Tetragonal Re2HgGa from first principles

This crystal was derived from Re2AgAl (P4/mmm; itself made from MnZn by substitution) by replacing Al by Ga, then replacing Ag by Hg.

Structure relaxed by r2SCAN in the program VASP. Relaxed separately: PBEsol (GPAW) and the machine-learned potential PET-OMat-S.

Computing times, on virtual CPUs of a shared server
Method | k-points | One run
r2SCAN (VASP) | 12×12×5 | not given
r2SCAN (GPAW) | 12×12×5 | 88 s on 8 CPUs
PBEsol (GPAW) | 12×12×5 | 1.7 min on 2 CPUs
LAK (VASP) | 12×12×5 | not given
PET-OMat-S | n/a | under 1 s on 1 CPU
One run is the wall time to compute the 4-atom cell from scratch, at fixed geometry with those k-points, plus any analysis of its bands, orbitals and charges, which differs between methods.

A machine-learned potential finds that this structure, once disturbed, distorts and gains at least 332 meV per atom. The density of states is a broadened average over interpolated bands, and can be 20% or more from the value at the Fermi level itself. The Fermi velocity is from interpolated bands, which at times puts it 10 to 20% too low.

Property | r2SCAN | PBEsol | PET-OMat-S
Formation energy (eV/atom) | 0.709 | 0.653 | 0.696
Volume per atom (Å³) | 16.08 | 15.72 | 16.54
Bulk modulus (GPa) | n/a | n/a | 42
Density of states at E_F (states/eV per atom) | 0.90 | 0.90 | n/a
Mean Fermi velocity (10⁵ m/s) | 4.7 | 4.7 | n/a

It has no band gap in r2SCAN, and the states at the Fermi level are mainly Re d.

At 0 K, PET-OMat-S finds it unstable, with imaginary vibration in a supercell of 16 atoms (down to 79i cm⁻¹). In r2SCAN it is unstable against its elements.

data_Re2HgGa
_symmetry_space_group_name_H-M 'P4/mmm'
_symmetry_Int_Tables_number 123
_cell_length_a 3.107
_cell_length_b 3.107
_cell_length_c 6.664
_cell_angle_alpha 90
_cell_angle_beta 90
_cell_angle_gamma 90
loop_
_atom_site_label
_atom_site_fract_x
_atom_site_fract_y
_atom_site_fract_z
Ga1 0.5 0.5 0.5
Hg1 0.5 0.5 0
Re1 0 0 0.3039